Relaxed structures: AgZnVO4

The outermost plane of O on both faces of a (100) film of AgZnVO4 was replaced by S or Se. The film has 21 atoms in its cell. They relaxed, at the in-plane lattice that an earlier step gave it.

A (100) film of AgZnVO4, about 8 Å thick, relaxed in PBEsol:
21
Lattice="5.0555 0 0 0 8.1854 0 0 0 20.3352" pbc="T T F"
O 0.86 5.149 6.528
O 3.841 7.01 6.686
V 5.038 6.117 7.538
Ag 2.444 4.483 7.804
Zn 2.737 7.86 7.894
O 1.035 7.275 8.364
O 4.255 5.152 8.786
O 3.349 1.069 9.003
O 1.393 3.023 9.349
V 2.528 2.042 10.168
Zn 0 4.082 10.168
Ag 0 8.06 10.168
O 3.663 3.023 10.986
O 1.706 1.069 11.332
O 0.801 5.152 11.549
O 4.02 7.275 11.971
Zn 2.319 7.86 12.441
Ag 2.612 4.483 12.531
V 0.018 6.117 12.798
O 1.214 7.01 13.649
O 4.196 5.149 13.807

A (100) film of AgZnVO4, about 8 Å thick, with S for the outermost O, relaxed in PBEsol:
21
Lattice="5.0555 0 0 0 8.1854 0 0 0 20.281" pbc="T T F"
S 3.784 7.136 6.082
S 0.769 4.605 6.186
V 0.004 6.076 7.51
Ag 2.551 4.619 7.653
Zn 2.727 7.967 7.788
O 1.068 7.21 8.296
O 4.216 5.295 8.823
O 3.349 1.078 8.995
O 1.388 3.067 9.35
V 2.528 2.082 10.14
Zn 0 4.132 10.14
Ag 0 8.137 10.14
O 3.667 3.067 10.931
O 1.706 1.078 11.286
O 0.839 5.295 11.458
O 3.988 7.21 11.985
Zn 2.328 7.967 12.493
Ag 2.505 4.619 12.628
V 5.052 6.076 12.771
S 4.287 4.605 14.095
S 1.271 7.136 14.199

A (100) film of AgZnVO4, about 8 Å thick, with Se for the outermost O, relaxed in PBEsol:
21
Lattice="5.0555 0 0 0 8.1854 0 0 0 20.281" pbc="T T F"
Ag 2.838 5.47 5.908
Se 4.329 7.438 5.966
Se 0.923 4.07 6.412
V 0.272 5.921 7.588
Zn 2.938 7.821 7.794
O 1.396 6.918 8.403
O 4.299 5.347 8.761
O 3.358 1.01 8.996
O 1.353 3.004 9.418
Ag 0 0.093 10.14
V 2.528 2.044 10.14
Zn 0 4.138 10.14
O 3.703 3.004 10.863
O 1.698 1.01 11.285
O 0.757 5.347 11.52
O 3.66 6.918 11.878
Zn 2.117 7.821 12.487
V 4.783 5.921 12.693
Se 4.132 4.07 13.869
Se 0.727 7.438 14.315
Ag 2.218 5.47 14.373
